MgPb2SSe2 (P-3m1)

The starting structure is that of PbSe (Fm-3m), with 1/3 of the Se replaced by S and 1/3 of the Pb replaced by Mg in one ordered arrangement.

We optimised the atoms and lattice with plane-wave PBE in VASP, keeping the symmetry. We then ran the hybrid r2SCANh (VASP) on the result. For comparison we relaxed it with the machine-learned potential PET-OMat-S and r2SCAN (VASP).

Computing times, on virtual CPUs of a shared server
Method | k-points | One run
PBE (VASP) | 7×7×3 | 43 s on 1 CPU
r2SCAN (VASP) | 7×7×3 | 3.4 min on 1 CPU
r2SCANh (VASP) | 4×4×2 | 2 min on 1 CPU
PET-OMat-S | n/a | under 1 s on 1 CPU
One run is the wall time to compute the 6-atom cell from scratch, at fixed geometry with those k-points, plus any analysis of its bands, orbitals and charges, which differs between methods.

Spin-orbit coupling is left out of the properties listed below, though the crystal holds Pb. The formation energy's elemental references include the S8 molecule.

The crystal is trigonal (P-3m1). Its primitive cell in fractional coordinates:
a, b, c = 4.171, 4.171, 10.345 Å; α, β, γ = 90°, 90°, 120°
Mg 0 0 0.5
S 0 0 0
Se 0.3333 0.6667 0.3585
Se 0.6667 0.3333 0.6415
Pb 0.3333 0.6667 0.8302
Pb 0.6667 0.3333 0.1698

Mg has 6 Se at 2.82 Å; Pb has 3 S at 2.98 and 3 Se at 3.10 Å.

Property | Method and value
Band gap (eV) | PBE gives 0.61, r2SCANh gives 1.31, r2SCAN gives 0.83
Formation energy (eV/atom) | PBE gives −0.756, PET-OMat-S gives −0.761
Volume per atom (Å³) | PBE gives 25.98, PET-OMat-S gives 25.94, r2SCAN gives 25.50
Bulk modulus (GPa) | PBE gives 53, PET-OMat-S gives 51
Harmonic-mean hole mass (m_e) | PBE gives 0.19
Shear modulus (GPa) | PBE gives 28, PET-OMat-S gives 26
Debye temperature from elasticity (K) | PBE gives 227, PET-OMat-S gives 221

In PBE the gap is nearly direct; the valence edge is mainly Se p, Pb s and S p. LDA in the program GPAW disagrees on the band gap, giving 0.26 eV.

At 0 K, PBE finds no imaginary vibration at the zone centre.